Relaxed structures: Sr3P4

A uniaxial stress strained Sr3P4 along [001]. Positive strain is tensile. The atoms and the rest of the lattice relaxed, so that the only stress is the imposed one.

Sr3P4 (Fdd2), +1.5% uniaxial strain along [001], relaxed in PBEsol (GPAW):
{"group": "Fdd2", "cell": {"a": 14.116, "b": 17.135, "c": 5.88}, "sites": [["P", "16b", 0.0815, 0.001, 0.736], ["P", "16b", 0.0904, 0.3285, 0.7448], ["Sr", "8a", 0, 0, 0.2408], ["Sr", "16b", 0.0027, 0.3315, 0.2333]]}

Sr3P4 (Fdd2), +3% uniaxial strain along [001], relaxed in PBEsol (GPAW):
{"group": "Fdd2", "cell": {"a": 14.086, "b": 17.059, "c": 5.967}, "sites": [["P", "16b", 0.0815, 0.499, 0.765], ["P", "16b", 0.0905, 0.1712, 0.7537], ["Sr", "8a", 0, 0, 0.7581], ["Sr", "16b", 0.0032, 0.1688, 0.2677]]}

Sr3P4 (Fdd2), +4.5% uniaxial strain along [001], relaxed in PBEsol (GPAW):
{"group": "Fdd2", "cell": {"a": 14.061, "b": 16.987, "c": 6.054}, "sites": [["P", "16b", 0.0815, 0.499, 0.766], ["P", "16b", 0.0907, 0.1708, 0.7522], ["Sr", "8a", 0, 0, 0.7567], ["Sr", "16b", 0.0036, 0.1691, 0.2689]]}

Sr3P4 (Fdd2), +4.5% uniaxial strain along [001], other dimensions held, relaxed in PBEsol (GPAW):
{"group": "Fdd2", "cell": {"a": 14.152, "b": 17.213, "c": 6.054}, "sites": [["P", "16b", 0.0812, 0.4992, 0.7652], ["P", "16b", 0.0907, 0.172, 0.7517], ["Sr", "8a", 0, 0, 0.756], ["Sr", "16b", 0.0028, 0.1686, 0.2705]]}
